Relaxed structures: InAl2N3

In InAl2N3, every In atom was replaced by B or Ga. Each began in the structure of InAl2N3, and the atoms and the lattice relaxed within its symmetry.

InAl2N3 (Cmc21), relaxed in LDA (GPAW):
{"group": "Cmc2_1", "cell": {"a": 9.674, "b": 5.566, "c": 5.171}, "sites": [["Al", "8b", 0.1713, 0.3363, 0.5053], ["In", "4a", 0, 0.1775, 0.0014], ["N", "4a", 0, 0.1985, 0.4173], ["N", "8b", 0.1836, 0.3503, 0.8702]]}

BAl2N3 (Cmc21), relaxed in LDA (GPAW):
{"group": "Cmc2_1", "cell": {"a": 8.805, "b": 5.06, "c": 4.613}, "sites": [["Al", "8b", 0.1611, 0.3269, 0.4995], ["B", "4a", 0, 0.1533, 0.0046], ["N", "4a", 0, 0.1257, 0.3522], ["N", "8b", 0.1472, 0.3119, 0.9069]]}

GaAl2N3 (Cmc21), relaxed in LDA (GPAW):
{"group": "Cmc2_1", "cell": {"a": 9.378, "b": 5.411, "c": 5.045}, "sites": [["Al", "8b", 0.1681, 0.3345, 0.5052], ["Ga", "4a", 0, 0.1695, 0.0054], ["N", "4a", 0, 0.1772, 0.3952], ["N", "8b", 0.1721, 0.3388, 0.8793]]}

GaAl2N3 (Cmc21), held on the lattice of InAl2N3, relaxed in r2SCAN (VASP):
{"group": "Cmc2_1", "cell": {"a": 9.759, "b": 5.611, "c": 5.199}, "sites": [["Al", "8b", 0.1678, 0.3343, 0.505], ["Ga", "4a", 0, 0.1687, 0.0049], ["N", "4a", 0, 0.1762, 0.3937], ["N", "8b", 0.1714, 0.3378, 0.8806]]}

GaAl2N3 (Cmc21), held on the lattice of InAl2N3, relaxed in PBEsol (VASP):
{"group": "Cmc2_1", "cell": {"a": 9.758, "b": 5.612, "c": 5.208}, "sites": [["Al", "8b", 0.1676, 0.3341, 0.5049], ["Ga", "4a", 0, 0.1686, 0.0053], ["N", "4a", 0, 0.1747, 0.3926], ["N", "8b", 0.1707, 0.3372, 0.881]]}

GaAl2N3 (Cmc21), held on the lattice of InAl2N3, relaxed in LDA (GPAW):
{"group": "Cmc2_1", "cell": {"a": 9.676, "b": 5.565, "c": 5.171}, "sites": [["Al", "8b", 0.1679, 0.3343, 0.505], ["Ga", "4a", 0, 0.1691, 0.005], ["N", "4a", 0, 0.177, 0.3945], ["N", "8b", 0.1718, 0.3382, 0.88]]}
